Crystal record: AsTaO2Se2 (Cmmm)

This crystal was derived from VNbO2Se2 (Cmmm; itself made from VO2 by substitution) by replacing Nb by Ta, then replacing V by As.

How was it computed?
We optimised the atoms and lattice with plane-wave PBEsol in VASP, keeping the symmetry. We then ran r2SCAN (VASP) on the result.

Computing times, on virtual CPUs of a shared server
Method | k-points | One run
PBEsol (VASP) | 6×6×6 | 2.2 min on 6 CPUs
r2SCAN (VASP) | 6×6×6 | 4.5 min on 12 CPUs
HSE06 (VASP) | 3×3×3 | 11 min on 12 CPUs
One run is the wall time to compute the 12-atom cell from scratch, at fixed geometry with those k-points, plus any analysis of its bands, orbitals and charges, which differs between methods.

A machine-learned potential finds that this structure, once disturbed, distorts and gains at least 209 meV per atom. The density of states is a broadened average over interpolated bands, and can be 20% or more from the value at the Fermi level itself.

Where are the atoms?
data_AsTaO2Se2
_symmetry_space_group_name_H-M 'Cmmm'
_symmetry_Int_Tables_number 65
_cell_length_a 6.989
_cell_length_b 9.071
_cell_length_c 3.247
_cell_angle_alpha 90
_cell_angle_beta 90
_cell_angle_gamma 90
loop_
_atom_site_label
_atom_site_fract_x
_atom_site_fract_y
_atom_site_fract_z
O1 0.1768 0 0.5
As1 0 0.5 0.5
Se1 0 0.2814 0
Ta1 0 0 0

What does the calculation predict?
Method | Formation energy (eV/atom) | Volume per atom (Å³) | Density of states within 0.4 eV of E_F (states/eV per atom)
PBEsol | −1.034 | 17.16 | 0.16
r2SCAN | n/a | n/a | 0.11

It has no band gap in PBEsol, and the states at the Fermi level are mainly Se p and Ta d. The machine-learned potential SevenNet-0 has no result, as it relaxes the parent to another structure.